Relaxed structures: Cd3Zn2S3Te2

Films of Cd3Zn2S3Te2 with (100) faces were cut to different thicknesses. Each has the bulk's composition, and bare surfaces. Indices refer to the conventional cell of the ordered crystal (I-4m2). The in-plane lattice was held at the bulk's, and all atoms relaxed.

The (100) surface of Cd3Zn2S3Te2 (I-4m2), 4.2 Å film, relaxed in HSE06:
20
Lattice="4.2268 0 0 0 29.9587 0 0 0 15.0894" pbc="T T F"
Te 0 10.103 5.098
Te 0 4.403 5.307
Zn 2.113 9.011 6.119
Cd 2.113 3.249 6.612
S 0 16.525 6.725
Zn 0 6.426 6.91
Cd 0 12.071 7.026
S 0 27.961 7.132
Cd 2.113 15.311 7.19
S 0 22.264 7.528
S 2.113 7.285 7.561
Cd 0 0.332 7.899
S 2.113 12.982 7.958
Cd 2.113 27.051 8.063
Zn 2.113 21.405 8.18
S 2.113 1.546 8.364
Cd 0 18.228 8.477
Zn 0 23.99 8.971
Te 2.113 19.383 9.782
Te 2.113 25.082 9.992

The (100) surface of Cd3Zn2S3Te2 (I-4m2), 4.2 Å film, relaxed in PBEsol:
20
Lattice="4.1771 0 0 0 29.6251 0 0 0 15.0894" pbc="T T F"
Te 0 9.981 5.092
Te 0 4.372 5.338
Zn 2.089 8.913 6.137
Cd 2.089 3.217 6.651
S 0 16.332 6.704
Zn 0 6.383 6.92
Cd 0 11.923 7.017
S 0 27.625 7.101
Cd 2.089 15.121 7.21
S 0 22.04 7.494
S 2.089 7.228 7.595
Cd 0 0.309 7.88
S 2.089 12.812 7.988
Cd 2.089 26.736 8.072
Zn 2.089 21.195 8.169
S 2.089 1.519 8.386
Cd 0 18.029 8.438
Zn 0 23.726 8.953
Te 2.089 19.184 9.751
Te 2.089 24.794 9.998

The (100) surface of Cd3Zn2S3Te2 (I-4m2), 4.2 Å film, relaxed in r2SCAN:
20
Lattice="4.214 0 0 0 29.8839 0 0 0 15.0894" pbc="T T F"
Te 0 10.05 5.099
Te 0 4.42 5.327
Zn 2.107 8.982 6.133
Cd 2.107 3.263 6.646
S 0 16.478 6.711
Zn 0 6.434 6.922
Cd 0 12.024 7.024
S 0 27.873 7.111
Cd 2.107 15.262 7.207
S 0 22.221 7.506
S 2.107 7.279 7.583
Cd 0 0.32 7.882
S 2.107 12.931 7.978
Cd 2.107 26.966 8.066
Zn 2.107 21.376 8.167
S 2.107 1.536 8.378
Cd 0 18.205 8.443
Zn 0 23.924 8.957
Te 2.107 19.362 9.762
Te 2.107 24.992 9.991

The (100) surface of Cd3Zn2S3Te2 (I-4m2), 6.3 Å film, relaxed in HSE06:
30
Lattice="4.2268 0 0 0 29.9587 0 0 0 17.1788" pbc="T T F"
Te 0 10.178 6.143
Te 0 4.845 6.204
S 0 16.19 6.429
S 0 28.611 6.391
S 0 22.415 6.567
Cd 2.113 27.386 6.787
Cd 2.113 3.272 6.89
Zn 2.113 8.95 6.948
Cd 2.113 14.992 6.878
Zn 2.113 21.434 6.907
S 2.113 1.433 8.589
Zn 0 6.046 8.589
S 2.113 7.33 8.589
Cd 0 11.636 8.589
S 2.113 13.14 8.589
Cd 0 17.548 8.589
Te 2.113 19.419 8.589
Zn 0 23.61 8.589
Te 2.113 25.24 8.589
Cd 0 29.901 8.589
Zn 2.113 8.95 10.231
Cd 2.113 3.272 10.288
Cd 2.113 14.992 10.301
Zn 2.113 21.434 10.272
Cd 2.113 27.386 10.392
S 0 22.415 10.612
S 0 16.19 10.75
S 0 28.611 10.788
Te 0 4.845 10.975
Te 0 10.178 11.036

The (100) surface of Cd3Zn2S3Te2 (I-4m2), 6.3 Å film, relaxed in PBEsol:
30
Lattice="4.1771 0 0 0 29.6251 0 0 0 17.1788" pbc="T T F"
Te 0 10.06 6.147
Te 0 4.824 6.218
S 0 16.018 6.423
S 0 28.305 6.39
S 0 22.173 6.572
Cd 2.089 27.091 6.848
Cd 2.089 3.263 6.947
Cd 2.089 14.829 6.932
Zn 2.089 8.86 6.99
Zn 2.089 21.205 6.957
S 2.089 1.403 8.589
Zn 0 5.977 8.589
S 2.089 7.236 8.589
Cd 0 11.462 8.589
S 2.089 12.96 8.589
Cd 0 17.322 8.589
Te 2.089 19.184 8.589
Zn 0 23.318 8.589
Te 2.089 24.929 8.589
Cd 0 29.548 8.589
Cd 2.089 3.263 10.232
Zn 2.089 8.86 10.188
Cd 2.089 14.829 10.247
Zn 2.089 21.205 10.222
Cd 2.089 27.091 10.331
S 0 22.173 10.607
S 0 16.018 10.756
S 0 28.305 10.789
Te 0 4.824 10.96
Te 0 10.06 11.031

The (100) surface of Cd3Zn2S3Te2 (I-4m2), 6.3 Å film, relaxed in r2SCAN:
30
Lattice="4.214 0 0 0 29.8839 0 0 0 17.1788" pbc="T T F"
Te 0 10.128 6.133
Te 0 4.87 6.209
S 0 16.144 6.421
S 0 28.552 6.384
S 0 22.356 6.575
Cd 2.107 27.327 6.815
Cd 2.107 3.294 6.917
Cd 2.107 14.944 6.9
Zn 2.107 21.392 6.939
Zn 2.107 8.929 6.963
S 2.107 1.432 8.589
Zn 0 6.046 8.589
S 2.107 7.317 8.589
Cd 0 11.563 8.589
S 2.107 13.075 8.589
Cd 0 17.486 8.589
Te 2.107 19.366 8.589
Zn 0 23.537 8.589
Te 2.107 25.157 8.589
Cd 0 29.823 8.589
Zn 2.107 8.929 10.216
Zn 2.107 21.392 10.24
Cd 2.107 3.294 10.262
Cd 2.107 14.944 10.278
Cd 2.107 27.327 10.363
S 0 22.356 10.604
S 0 16.144 10.758
S 0 28.552 10.795
Te 0 4.87 10.97
Te 0 10.128 11.046

The (100) surface of Cd3Zn2S3Te2 (I-4m2), 8.4 Å film, relaxed in HSE06:
40
Lattice="4.2268 0 0 0 29.9587 0 0 0 19.2683" pbc="T T F"
S 0 22.564 5.948
S 0 15.911 5.956
Zn 2.113 21.607 6.314
Te 0 9.78 6.52
S 0 29.008 6.467
Cd 2.113 14.863 6.716
Cd 2.113 27.751 6.757
Te 0 4.884 6.852
Zn 2.113 8.771 7.615
Cd 2.113 3.376 7.718
Cd 0 17.676 7.727
Te 2.113 19.512 7.877
Zn 0 23.77 7.937
Te 2.113 25.356 8.156
Cd 0 11.712 8.545
S 2.113 13.2 8.581
Cd 0 0.009 8.791
S 2.113 1.417 9.234
Zn 0 6.097 9.175
S 2.113 7.343 9.411
S 0 22.322 9.857
S 0 16.397 10.035
Zn 2.113 21.076 10.093
Cd 2.113 14.989 10.477
Cd 2.113 26.692 10.723
S 0 28.18 10.687
Te 0 10.376 11.112
Zn 2.113 8.791 11.332
Te 0 4.533 11.391
Cd 2.113 2.696 11.541
Cd 0 18.355 11.551
Zn 0 23.751 11.653
Te 2.113 19.863 12.416
Cd 0 12.771 12.512
Cd 0 29.842 12.553
Te 2.113 24.759 12.749
S 2.113 14.029 12.801
Zn 0 6.628 12.954
S 2.113 0.931 13.312
S 2.113 7.585 13.32

The (100) surface of Cd3Zn2S3Te2 (I-4m2), 8.4 Å film, relaxed in PBEsol:
40
Lattice="4.1771 0 0 0 29.6251 0 0 0 19.2683" pbc="T T F"
S 0 15.725 5.949
S 0 22.343 5.949
Zn 2.089 21.397 6.354
Te 0 9.626 6.547
S 0 28.727 6.492
Cd 2.089 14.711 6.776
Cd 2.089 27.471 6.84
Te 0 4.856 6.905
Zn 2.089 8.659 7.675
Cd 0 17.469 7.714
Cd 2.089 3.362 7.811
Te 2.089 19.297 7.867
Zn 0 23.5 7.938
Te 2.089 25.065 8.168
Cd 0 11.544 8.554
S 2.089 13.025 8.591
Cd 0 -0.002 8.819
Zn 0 6.026 9.22
S 2.089 1.392 9.279
S 2.089 7.247 9.454
S 0 22.06 9.814
S 0 16.205 9.989
Zn 2.089 20.838 10.049
Cd 2.089 14.811 10.449
Cd 2.089 26.357 10.714
S 0 27.837 10.677
Te 0 10.252 11.1
Zn 2.089 8.687 11.331
Te 0 4.485 11.401
Cd 0 18.175 11.457
Cd 2.089 2.657 11.554
Zn 0 23.471 11.593
Cd 0 12.659 12.428
Te 2.089 19.669 12.363
Cd 0 29.523 12.492
Te 2.089 24.438 12.721
S 2.089 13.914 12.776
Zn 0 6.584 12.914
S 2.089 0.912 13.319
S 2.089 7.53 13.319

The (100) surface of Cd3Zn2S3Te2 (I-4m2), 8.4 Å film, relaxed in r2SCAN:
40
Lattice="4.214 0 0 0 29.8839 0 0 0 19.2683" pbc="T T F"
S 0 15.86 5.939
S 0 22.518 5.952
Zn 2.107 21.579 6.337
Te 0 9.714 6.53
S 0 28.967 6.464
Cd 2.107 14.83 6.746
Cd 2.107 27.706 6.793
Te 0 4.894 6.878
Zn 2.107 8.735 7.64
Cd 0 17.629 7.705
Cd 2.107 3.387 7.772
Te 2.107 19.473 7.866
Zn 0 23.706 7.936
Te 2.107 25.282 8.143
Cd 0 11.65 8.552
S 2.107 13.145 8.59
Cd 0 0.004 8.801
Zn 0 6.087 9.197
S 2.107 1.409 9.264
S 2.107 7.323 9.432
S 0 22.265 9.837
S 0 16.351 10.005
Zn 2.107 21.029 10.071
Cd 2.107 14.946 10.467
Cd 2.107 26.592 10.716
S 0 28.087 10.679
Te 0 10.34 11.126
Zn 2.107 8.764 11.332
Te 0 4.532 11.402
Cd 0 18.329 11.496
Cd 2.107 2.687 11.564
Zn 0 23.677 11.629
Te 2.107 19.836 12.39
Cd 0 12.764 12.475
Cd 0 29.772 12.523
Te 2.107 24.656 12.739
S 2.107 14.025 12.804
Zn 0 6.637 12.931
S 2.107 0.918 13.329
S 2.107 7.576 13.316
